Relaxed structures: Co3Fe

Films of Co3Fe with (111) faces were cut to different thicknesses. Each has the bulk's composition, and bare surfaces. The in-plane lattice was held at the bulk's, and all atoms relaxed.

The (111) surface of Co3Fe (Pm-3m), 4.0 Å film, spin-polarized, relaxed in PBEsol (Quantum ESPRESSO):
8
Lattice="4.9389 0 0 -2.4694 4.2772 0 0 0 15.0111" pbc="T T F"
Co 0 1.42 6.545
Fe 2.469 1.426 6.523
Co -1.24 3.567 6.545
Co 1.24 3.567 6.545
Co 1.229 0.71 8.466
Co 3.709 0.71 8.466
Fe 0 2.851 8.488
Co 2.469 2.857 8.466

The (111) surface of Co3Fe (Pm-3m), 6.0 Å film, spin-polarized, relaxed in PBEsol (Quantum ESPRESSO):
12
Lattice="4.9389 0 0 -2.4694 4.2772 0 0 0 17.0221" pbc="T T F"
Co 0 1.418 6.527
Fe 2.469 1.426 6.526
Co -1.241 3.568 6.527
Co 1.241 3.568 6.527
Co 1.235 0.713 8.511
Co 3.704 0.713 8.511
Fe 0 2.851 8.511
Co 2.469 2.851 8.511
Fe 0 0 10.496
Co 2.469 0.008 10.495
Co 1.241 2.135 10.495
Co 3.697 2.135 10.495
